Relaxed structures: Ta2O5

In Ta2O5, one Ta atom in 8 was replaced by Zr, Nb or Hf. All runs used one cell of 28 atoms, in which the atoms and the lattice relaxed.

Zr substituting for Ta in Ta2O5 (Pbam), 1 in 8, spin-polarized, relaxed in PBEsol (VASP):
28
Lattice="-5.8903 0.0722 -3.6576 5.8903 -0.0722 -3.6576 0.1474 -12.0161 0" pbc="T T T"
O 0.14 -11.925 -5.486
Ta -0.682 -10.25 -5.486
O 0.77 -9.136 -5.486
O -2.171 -8.838 -5.486
Ta 2.285 -7.829 -5.486
O -2.838 -6.004 -5.486
Ta -2.13 -4.157 -5.486
O 2.329 -3.253 -5.486
O -0.724 -2.842 -5.486
Zr 0.869 -1.733 -5.486
O 4.639 -10.593 -3.658
O -1.251 -10.521 -3.657
O 1.738 -7.516 -3.661
O -4.152 -7.444 -3.655
O -1.612 -4.558 -3.669
O -4.429 -1.296 -3.737
O 4.278 -4.63 -3.646
O 1.461 -1.368 -3.578
Ta -0.689 -10.278 -1.829
O 0.784 -9.197 -1.829
O -2.161 -8.868 -1.829
Ta 2.275 -7.812 -1.829
O -2.809 -6.023 -1.829
Ta -2.087 -4.217 -1.829
O 2.231 -3.229 -1.829
O -0.625 -2.875 -1.829
Ta 0.836 -1.737 -1.829
O -0.105 -0.024 -1.829

Nb substituting for Ta in Ta2O5 (Pbam), 1 in 8, relaxed in PBEsol (VASP):
28
Lattice="-5.6902 -0.0007 -3.5687 5.6902 0.0007 -3.5687 -0.0015 -11.9926 0" pbc="T T T"
Ta -0.881 -10.285 -5.353
O 0.577 -9.196 -5.353
O -2.27 -8.791 -5.353
Ta 1.969 -7.699 -5.353
Ta -1.969 -4.295 -5.353
O 2.267 -3.21 -5.353
O -0.571 -2.792 -5.353
Nb 0.866 -1.699 -5.353
O -0.006 -0.003 -5.353
O -1.516 -10.615 -3.569
O 4.174 -10.614 -3.569
O -4.363 -7.375 -3.568
O 1.327 -7.375 -3.57
O -1.326 -4.615 -3.573
O 4.364 -4.614 -3.565
O -4.181 -1.386 -3.562
O 1.509 -1.385 -3.575
O 0.008 -11.989 -1.784
Ta -0.878 -10.29 -1.784
O 0.575 -9.192 -1.784
O -2.27 -8.801 -1.784
Ta 1.962 -7.7 -1.784
O -2.832 -6.005 -1.784
O 2.835 -5.991 -1.784
Ta -1.965 -4.291 -1.784
O 2.273 -3.189 -1.784
O -0.578 -2.797 -1.784
Ta 0.879 -1.706 -1.784

Hf substituting for Ta in Ta2O5 (Pbam), 1 in 8, spin-polarized, relaxed in PBEsol (VASP):
28
Lattice="-5.913 0.0247 -3.667 5.913 -0.0247 -3.667 0.0508 -12.05 0" pbc="T T T"
O 0.046 -11.978 -5.5
Ta -0.685 -10.257 -5.5
O 0.799 -9.192 -5.5
O -2.169 -8.857 -5.5
Ta 2.273 -7.827 -5.5
O -2.886 -6.043 -5.5
Ta -2.207 -4.189 -5.5
O 2.235 -3.243 -5.5
O -0.821 -2.85 -5.5
Hf 0.774 -1.778 -5.5
O -1.242 -10.509 -3.666
O 4.671 -10.534 -3.668
O 1.726 -7.552 -3.668
O -4.187 -7.527 -3.666
O -1.702 -4.558 -3.672
O 4.211 -4.583 -3.662
O -4.576 -1.404 -3.731
O 1.337 -1.429 -3.603
Ta -0.695 -10.267 -1.833
O 0.803 -9.231 -1.833
O -2.156 -8.865 -1.833
Ta 2.276 -7.807 -1.833
O -2.903 -6.048 -1.833
Ta -2.191 -4.244 -1.833
O 2.157 -3.235 -1.833
O -0.738 -2.874 -1.833
Ta 0.745 -1.778 -1.833
O -0.096 -0.015 -1.833
